Relaxed structures: B2NAs

In B2NAs, one As atom in 8 was replaced by S or Te. All runs used one cell of 32 atoms, in which the atoms and the lattice relaxed.

S substituting for As in B2NAs (P-4m2), 1 in 8, relaxed in PBE (VASP):
{"group": "I-42m", "cell": {"a": 8.48, "c": 8.509}, "sites": [["As", "2b", 0, 0, 0.5], ["As", "4c", 0, 0.5, 0], ["As", "8i", 0.25, 0.25, 0.4998], ["B", "8i", 0.122, 0.122, 0.851], ["B", "8i", 0.1248, 0.1248, 0.3454], ["B", "16j", 0.1243, 0.3731, 0.1524], ["N", "16j", 0.0014, 0.2458, 0.2466], ["S", "2a", 0, 0, 0]]}

Te substituting for As in B2NAs (P-4m2), 1 in 8, relaxed in PBE (VASP):
{"group": "I-42m", "cell": {"a": 8.586, "c": 8.626}, "sites": [["As", "2b", 0, 0, 0.5], ["As", "4c", 0, 0.5, 0], ["As", "8i", 0.2487, 0.2487, 0.4998], ["B", "8i", 0.1242, 0.1242, 0.3496], ["B", "8i", 0.1337, 0.1337, 0.8364], ["B", "16j", 0.1237, 0.3747, 0.1508], ["N", "16j", 0.003, 0.2512, 0.7478], ["Te", "2a", 0, 0, 0]]}
